Relaxed structures: TiSi2

Hydrostatic pressure was applied to TiSi2. The atoms and the lattice relaxed at each pressure.

TiSi2 (Fddd), at 3 GPa, relaxed in r2SCAN (VASP):
{"group": "Fddd", "origin": 2, "cell": {"a": 4.752, "b": 8.173, "c": 8.476}, "sites": [["Si", "16f", 0.125, 0.2877, 0.125], ["Ti", "8b", 0.125, 0.125, 0.625]]}

TiSi2 (Fddd), at 6 GPa, relaxed in r2SCAN (VASP):
{"group": "Fddd", "origin": 2, "cell": {"a": 4.722, "b": 8.114, "c": 8.437}, "sites": [["Si", "16f", 0.125, 0.2879, 0.125], ["Ti", "8b", 0.125, 0.125, 0.625]]}

TiSi2 (Fddd), at 9 GPa, relaxed in r2SCAN (VASP):
{"group": "Fddd", "origin": 2, "cell": {"a": 4.695, "b": 8.059, "c": 8.4}, "sites": [["Si", "16f", 0.125, 0.288, 0.125], ["Ti", "8b", 0.125, 0.125, 0.625]]}

TiSi2 (Fddd), at 9 GPa, relaxed in LDA (CP2K):
{"group": "Fddd", "origin": 2, "cell": {"a": 4.649, "b": 7.977, "c": 8.314}, "sites": [["Si", "16f", 0.125, 0.2895, 0.125], ["Ti", "8b", 0.125, 0.125, 0.625]]}
